Computed properties of Mo2CrRuN4 (P3m1)

This crystal was built from Mo2CrRuN4 (P-3m1; itself made from MoN by substitution) by rearranging the Mo and Ru atoms into a pattern of space group P3m1.

r2SCAN: meta-GGA DFT (our DFT code), gave the structure
HSE06: hybrid DFT (our DFT code), at the r2SCAN geometry
PBEsol: plane-wave DFT (our DFT code), relaxed for itself

Computing times, on virtual CPUs of a shared AMD EPYC server
Method | k-points | One run
r2SCAN (our DFT code) | 12×12×2 | 98 s on 1 CPU
r2SCAN (VASP) | 12×12×2 | not given
PBEsol (our DFT code) | 12×12×2 | 58 s on 1 CPU
rMS-RPBEl (VASP) | 12×12×2 | not given
r2SCAN+rVV10 (our DFT code) | 12×12×2 | 67 s on 1 CPU
HSE06 (our DFT code) | 11×11×2 | 64 s on 8 CPUs
HSE12s (our DFT code) | 11×11×2 | 95 s on 8 CPUs
PBEsol+DMFT (w2dynamics) | 16×16×2 | not given
One run is the wall time to compute the 16-atom cell from scratch, at fixed geometry with those k-points, plus any analysis of its bands, orbitals and charges, which differs between methods. DMFT's k-points and times are for primitive cells, which can have fewer atoms, and one run covers its bands and all the iterations of its loop.

A machine-learned potential finds that this structure, once disturbed, distorts and gains at least 63 meV per atom. The properties listed below are for a state with no moment on Cr. HSE06 tends to make a metal's bands too wide and its moments too large, so a GGA is often nearer to measurement. The density of states is a broadened average over interpolated bands, and can be 20% or more from the value at the Fermi level itself.

The crystal is trigonal (P3m1). Its primitive cell in extended XYZ format, in Å:
16
Lattice="2.8327 0 0 -1.4164 2.4532 0 0 0 22.0734" pbc="T T T"
N 0 1.635 4.046
N 0 1.635 14.958
N 1.416 0.818 7.019
N 1.416 0.818 17.839
N 1.416 0.818 9.767
N 1.416 0.818 21.043
N 0 1.635 1.36
N 0 1.635 12.301
Cr 0 0 21.965
Cr 0 0 11.041
Mo 0 0 2.673
Mo 0 0 13.68
Mo 0 0 8.395
Mo 0 0 5.534
Ru 0 0 19.339
Ru 0 0 16.664

Property | r2SCAN | HSE06 | PBEsol
Formation energy (eV/atom) | −0.226 | n/a | −0.334
Volume per atom (Å³) | 9.59 | n/a | 9.39
Density of states within 0.4 eV of E_F (states/eV per atom) | 0.58 | 0.39 | 0.60

It has no band gap in r2SCAN, and the states at the Fermi level are mainly Cr d, Ru d and Mo d. It has none in HSE06 or HSE12s either. Dynamical mean-field theory (PBEsol+DMFT in w2dynamics; U = 5.7 eV and J = 0.7 eV on Cr d; U = 3.7 eV and J = 0.53 eV on Mo d; U = 4.8 eV and J = 0.62 eV on Ru d; a static U of 6 eV on N p) describes the paramagnet at 600 K. Such results depend on U and J, and some true Mott insulators stay metals. The paramagnet is a metal whose quasiparticles are damped, so its mass enhancement is rough. It has a mass enhancement of 1.9 and unscreened d moments of up to 1.3 μB.

At 0 K, the machine-learned potential PET-OMat-S finds it unstable, with imaginary vibration at the zone centre (down to 191i cm⁻¹). In r2SCAN another ordering, of space group P-3m1, lies 18 meV/atom lower.